Relaxed structures: Os

One point defect at a time was put into pure Os: Os vacancy; O interstitial; C interstitial. The perfect cell has 36 atoms. Its lattice was held, and the atoms relaxed.

A neutral Os vacancy in Os (P63/mmc), 36-atom cell, relaxed in PBEsol (VASP):
{"group": "P-6m2", "cell": {"a": 8.188, "c": 8.622}, "sites": [["Os", "1b", 0, 0, 0.5], ["Os", "1c", "1/3", "2/3", 0], ["Os", "1d", "1/3", "2/3", 0.5], ["Os", "1e", "2/3", "1/3", 0], ["Os", "1f", "2/3", "1/3", 0.5], ["Os", "6l", 0.0003, 0.3349, 0], ["Os", "6m", 0.0014, 0.3333, 0.5], ["Os", "6n", 0.1094, 0.2187, 0.2497], ["Os", "6n", 0.1112, 0.5556, 0.2501], ["Os", "6n", 0.4431, 0.2215, 0.2503]]}

A neutral O interstitial in Os (P63/mmc), 36-atom cell, relaxed in PBEsol (VASP):
{"group": "P3m1", "cell": {"a": 8.188, "c": 8.622}, "sites": [["O", "1a", 0, 0, 0.3025], ["Os", "1a", 0, 0, 0.0841], ["Os", "1a", 0, 0, 0.6287], ["Os", "1b", "1/3", "2/3", 0.1285], ["Os", "1b", "1/3", "2/3", 0.6309], ["Os", "1c", "2/3", "1/3", 0.1286], ["Os", "1c", "2/3", "1/3", 0.6284], ["Os", "3d", 0.1067, 0.5533, 0.3764], ["Os", "3d", 0.1108, 0.5554, 0.8789], ["Os", "3d", 0.1156, 0.2311, 0.8688], ["Os", "3d", 0.124, 0.248, 0.3922], ["Os", "3d", 0.4435, 0.2217, 0.3758], ["Os", "3d", 0.4463, 0.2232, 0.8787], ["Os", "6e", 0.0016, 0.3336, 0.1256], ["Os", "6e", 0.3383, 0.0021, 0.6295]]}

A neutral C interstitial in Os (P63/mmc), 36-atom cell, relaxed in PBEsol (VASP):
{"group": "P-3m1", "cell": {"a": 8.188, "c": 8.622}, "sites": [["C", "1b", 0, 0, 0.5], ["Os", "6i", 0.111, 0.5555, 0.1247], ["Os", "6i", 0.1114, 0.2228, 0.1241], ["Os", "6i", 0.1123, 0.5562, 0.625], ["Os", "6i", 0.1181, 0.2363, 0.6297], ["Os", "6i", 0.223, 0.446, 0.8782], ["Os", "6i", 0.224, 0.448, 0.373]]}
